AgAu3O6 (P1)

AgAu3O6 was modelled from Ag2O3 (Fdd2) by replacing 75% of the Ag by Au in an ordered pattern.

Method
The geometry is from HSE06 (VASP, 520 eV cutoff). Values from r2SCAN (VASP), the machine-learned potential SevenNet-l3i5 and PBEsol (VASP) follow a separate relaxation.

Computing times, on virtual CPUs of a shared Intel Xeon server
Method | k-points | One run
HSE06 (VASP) | 3×3×3 | 5.9 min on 12 CPUs
PBEsol (VASP) | 7×7×7 | 4.3 min on 2 CPUs
r2SCAN (VASP) | 7×7×7 | 3.6 min on 6 CPUs
SevenNet-l3i5 | n/a | under 1 s on 1 CPU
One run is the wall time to compute the 10-atom cell from scratch, at fixed geometry with those k-points, plus any analysis of its bands, orbitals and charges, which differs between methods. Semilocal runs correct the energies, forces and stresses of HSE06 (VASP) for a coarse k-mesh, and a single run's time leaves them out.

The HSE06 k-mesh is coarse, which can put its gap about 0.1 eV off.

Structure
The crystal is triclinic (P1). Its primitive cell in extended XYZ format, in Å:
10
Lattice="0.0315 0.0057 3.9192 -5.2652 0.0365 -2.005 0.0326 -6.4093 -1.9706" pbc="T T T"
O -5.174 -6.354 -0.282
O -2.593 -3.235 0.741
O -0.192 -2.137 1.408
O -5.059 -4.203 -2.552
O -2.383 -5.359 -1.502
O -2.808 -1.027 2.361
Au -1.189 -3.773 1.979
Au -4.029 -2.596 -1.997
Au -1.378 -0.564 0.981
Ag -3.813 -5.775 -2.982

Ag has 4 O at 1.94 to 2.10 Å; Au has 4 O at 1.94 to 2.06 Å.

Properties
Property | HSE06 | r2SCAN | SevenNet-l3i5 | PBEsol
Band gap (eV) | 2.00 | 0.78 | n/a | 0.53
Formation energy (eV/atom) | 0.086 | −0.160 | −0.028 | −0.148
Volume per atom (Å³) | 13.18 | 13.12 | 13.96 | 12.96
Bulk modulus (GPa) | n/a | n/a | 66 | n/a
Harmonic-mean electron mass (m_e) | n/a | 1.258 | n/a | 1.274
Harmonic-mean hole mass (m_e) | n/a | n/a | n/a | 2.23

In HSE06 the gap is indirect.

Stability
At 0 K, SevenNet-l3i5 finds no imaginary vibration at the zone centre. In HSE06 it is unstable against its elements.